Relaxed structures: Ir2Ga5

A uniaxial stress strained Ir2Ga5 along [010]. Positive strain is tensile. The atoms and the rest of the lattice relaxed, so that the only stress is the imposed one.

Ir2Ga5 (C2/c), relaxed in HSE03:
{"group": "C2/c", "cell": {"a": 13.12, "b": 4.792, "c": 7.457, "beta": 103.92}, "sites": [["Ga", "4e", 0, 0.1529, 0.75], ["Ga", "8f", 0.0799, 0.3483, 0.4229], ["Ga", "8f", 0.2251, 0.0862, 0.8398], ["Ir", "8f", 0.1084, 0.1524, 0.0707]]}

Ir2Ga5 (C2/c), -1% uniaxial strain along [010], relaxed in r2SCAN:
{"group": "C2/c", "cell": {"a": 13.139, "b": 4.73, "c": 7.488, "beta": 104.11}, "sites": [["Ga", "4e", 0, 0.1542, 0.75], ["Ga", "8f", 0.0787, 0.3486, 0.4206], ["Ga", "8f", 0.2254, 0.0813, 0.8423], ["Ir", "8f", 0.109, 0.151, 0.0707]]}

Ir2Ga5 (C2/c), -1% uniaxial strain along [010], relaxed in PBEsol:
{"group": "C2/c", "cell": {"a": 13.063, "b": 4.714, "c": 7.433, "beta": 103.47}, "sites": [["Ga", "4e", 0, 0.1617, 0.75], ["Ga", "8f", 0.0809, 0.3481, 0.4188], ["Ga", "8f", 0.2265, 0.078, 0.8427], ["Ir", "8f", 0.1081, 0.1508, 0.0716]]}

Ir2Ga5 (C2/c), -1% uniaxial strain along [010], relaxed in HSE03:
{"group": "C2/c", "cell": {"a": 13.143, "b": 4.743, "c": 7.484, "beta": 103.93}, "sites": [["Ga", "4e", 0, 0.1541, 0.75], ["Ga", "8f", 0.08, 0.3487, 0.4227], ["Ga", "8f", 0.2249, 0.0861, 0.8402], ["Ir", "8f", 0.1084, 0.1509, 0.0703]]}

Ir2Ga5 (C2/c), -1% uniaxial strain along [010], relaxed in HSE06:
{"group": "C2/c", "cell": {"a": 13.131, "b": 4.739, "c": 7.474, "beta": 103.93}, "sites": [["Ga", "4e", 0, 0.154, 0.75], ["Ga", "8f", 0.08, 0.3486, 0.4228], ["Ga", "8f", 0.2249, 0.0867, 0.84], ["Ir", "8f", 0.1084, 0.151, 0.0704]]}

Ir2Ga5 (C2/c), -2% uniaxial strain along [010], relaxed in r2SCAN:
{"group": "C2/c", "cell": {"a": 13.159, "b": 4.682, "c": 7.513, "beta": 104.09}, "sites": [["Ga", "4e", 0, 0.1556, 0.75], ["Ga", "8f", 0.0787, 0.3491, 0.42], ["Ga", "8f", 0.2254, 0.0807, 0.8428], ["Ir", "8f", 0.109, 0.1496, 0.0705]]}

Ir2Ga5 (C2/c), -2% uniaxial strain along [010], relaxed in PBEsol:
{"group": "C2/c", "cell": {"a": 13.084, "b": 4.666, "c": 7.459, "beta": 103.45}, "sites": [["Ga", "4e", 0, 0.1627, 0.75], ["Ga", "8f", 0.0809, 0.3486, 0.4183], ["Ga", "8f", 0.2265, 0.077, 0.8433], ["Ir", "8f", 0.1082, 0.1494, 0.0714]]}

Ir2Ga5 (C2/c), -2% uniaxial strain along [010], relaxed in HSE03:
{"group": "C2/c", "cell": {"a": 13.163, "b": 4.695, "c": 7.509, "beta": 103.92}, "sites": [["Ga", "4e", 0, 0.1554, 0.75], ["Ga", "8f", 0.0801, 0.3491, 0.4223], ["Ga", "8f", 0.2249, 0.0855, 0.8407], ["Ir", "8f", 0.1084, 0.1496, 0.0701]]}

Ir2Ga5 (C2/c), -2% uniaxial strain along [010], relaxed in HSE06:
{"group": "C2/c", "cell": {"a": 13.151, "b": 4.691, "c": 7.498, "beta": 103.92}, "sites": [["Ga", "4e", 0, 0.1553, 0.75], ["Ga", "8f", 0.0801, 0.349, 0.4224], ["Ga", "8f", 0.2248, 0.0862, 0.8406], ["Ir", "8f", 0.1084, 0.1496, 0.0702]]}

Ir2Ga5 (C2/c), -3% uniaxial strain along [010], relaxed in r2SCAN:
{"group": "C2/c", "cell": {"a": 13.18, "b": 4.635, "c": 7.538, "beta": 104.06}, "sites": [["Ga", "4e", 0, 0.1568, 0.75], ["Ga", "8f", 0.0788, 0.3496, 0.4193], ["Ga", "8f", 0.2254, 0.0799, 0.8433], ["Ir", "8f", 0.109, 0.1483, 0.0705]]}

Ir2Ga5 (C2/c), -3% uniaxial strain along [010], relaxed in PBEsol:
{"group": "C2/c", "cell": {"a": 13.105, "b": 4.618, "c": 7.485, "beta": 103.43}, "sites": [["Ga", "4e", 0, 0.1636, 0.75], ["Ga", "8f", 0.081, 0.3492, 0.4176], ["Ga", "8f", 0.2265, 0.0759, 0.844], ["Ir", "8f", 0.1082, 0.1481, 0.0714]]}

Ir2Ga5 (C2/c), -3% uniaxial strain along [010], relaxed in HSE03:
{"group": "C2/c", "cell": {"a": 13.183, "b": 4.647, "c": 7.534, "beta": 103.9}, "sites": [["Ga", "4e", 0, 0.1566, 0.75], ["Ga", "8f", 0.0802, 0.3496, 0.4217], ["Ga", "8f", 0.2249, 0.0847, 0.8413], ["Ir", "8f", 0.1085, 0.1483, 0.0701]]}

Ir2Ga5 (C2/c), -3% uniaxial strain along [010], relaxed in HSE06:
{"group": "C2/c", "cell": {"a": 13.171, "b": 4.643, "c": 7.523, "beta": 103.9}, "sites": [["Ga", "4e", 0, 0.1566, 0.75], ["Ga", "8f", 0.0802, 0.3495, 0.4219], ["Ga", "8f", 0.2248, 0.0854, 0.8412], ["Ir", "8f", 0.1084, 0.1483, 0.0702]]}

Ir2Ga5 (C2/c), -3% uniaxial strain along [010], other dimensions held, relaxed in r2SCAN:
{"group": "C2/c", "cell": {"a": 13.117, "b": 4.635, "c": 7.463, "beta": 104.1}, "sites": [["Ga", "4e", 0, 0.161, 0.75], ["Ga", "8f", 0.0796, 0.3484, 0.4183], ["Ga", "8f", 0.2263, 0.0769, 0.8447], ["Ir", "8f", 0.1087, 0.1492, 0.0717]]}

Ir2Ga5 (C2/c), -3% uniaxial strain along [010], other dimensions held, relaxed in PBEsol:
{"group": "C2/c", "cell": {"a": 13.043, "b": 4.618, "c": 7.408, "beta": 103.48}, "sites": [["Ga", "4e", 0, 0.1677, 0.75], ["Ga", "8f", 0.0818, 0.348, 0.4169], ["Ga", "8f", 0.2271, 0.0746, 0.8448], ["Ir", "8f", 0.1078, 0.1491, 0.0724]]}

Ir2Ga5 (C2/c), -3% uniaxial strain along [010], other dimensions held, relaxed in HSE03:
{"group": "C2/c", "cell": {"a": 13.125, "b": 4.647, "c": 7.459, "beta": 103.93}, "sites": [["Ga", "4e", 0, 0.1603, 0.75], ["Ga", "8f", 0.0807, 0.3485, 0.4207], ["Ga", "8f", 0.2258, 0.0809, 0.8428], ["Ir", "8f", 0.1082, 0.1496, 0.0714]]}

Ir2Ga5 (C2/c), -3% uniaxial strain along [010], other dimensions held, relaxed in HSE06:
{"group": "C2/c", "cell": {"a": 13.112, "b": 4.643, "c": 7.45, "beta": 103.94}, "sites": [["Ga", "4e", 0, 0.1602, 0.75], ["Ga", "8f", 0.0807, 0.3484, 0.4208], ["Ga", "8f", 0.2257, 0.0816, 0.8427], ["Ir", "8f", 0.1081, 0.1496, 0.0714]]}
